C12H4N2Te2 (P-1)

This crystal was modelled from C12H4N2S2 (P-1) by replacing S by Te.

Method
The geometry is from r2SCAN+D3(BJ) (our DFT code, 500 eV cutoff) under symmetry constraints. Single-point runs followed with the hybrid HISS (our DFT code).

Computing times, on virtual CPUs of a shared AMD EPYC server
Method | k-points | One run
r2SCAN+D3(BJ) (our DFT code) | 6×3×1 | 59 s on 2 CPUs
r2SCAN+D3(BJ) (GPAW) | 6×3×1 | not given
r2SCAN (GPAW) | 6×3×1 | not given
HISS (our DFT code) | 3×2×1 | 54 s on 2 CPUs
One run is the wall time to compute the 40-atom cell from scratch, at fixed geometry with those k-points, plus any analysis of its bands, orbitals and charges, which differs between methods.

Spin-orbit coupling is left out of the properties listed below, though the crystal holds Te. The formation energy's elemental references include diamond-cubic C. HISS is a doubly range-separated hybrid on PBE, with exact exchange only at middle range.

Structure
Triclinic, P-1 (No. 2), with a = 4.068 Å, b = 8.114 Å, c = 17.081 Å, α = 84.9°, β = 84.9°, γ = 84.2°
H 2i (0.809, 0.142, 0.4871), 2i (0.444, 0.061, 0.4064), 2i (0.318, 0.071, 0.9385), 2i (0.509, 0.676, 0.0053)
C 2i (0.755, 0.165, 0.5483), 2i (0.620, 0.059, 0.6064), 2i (0.578, 0.114, 0.6836), 2i (0.315, 0.731, 0.3058), 2i (0.366, 0.701, 0.2238), 2i (0.490, 0.165, 0.8178), 2i (0.429, 0.169, 0.9009), 2i (0.483, 0.696, 0.0672), 2i (0.440, 0.048, 0.7605), 2i (0.727, 0.093, 0.2240), 2i (0.785, 0.198, 0.2825), 2i (0.875, 0.139, 0.1482)
N 2i (0.843, 0.287, 0.3278), 2i (0.006, 0.181, 0.0877)
Te 2i (0.137, 0.618, 0.4091), 2i (0.280, 0.528, 0.1513)

Stability
At 0 K, rVV10 in our DFT code finds no imaginary vibration at the zone centre. In r2SCAN+D3(BJ) it is unstable against its elements.

Properties
Property | Method and value
Band gap (eV) | r2SCAN+D3(BJ) gives 0.61, HISS gives 1.23
Formation energy (eV/atom) | r2SCAN+D3(BJ) gives 0.327
Volume per atom (Å³) | r2SCAN+D3(BJ) gives 13.92

In r2SCAN+D3(BJ) the gap is nearly direct; the valence edge is mainly C p; the conduction edge is mainly C p and Te p. The hybrid HSE06+D3 in the program VASP has no result, as it relaxes the crystal to another structure. The machine-learned potential SevenNet-0+D3(BJ) has no result, as it relaxes the parent to another structure.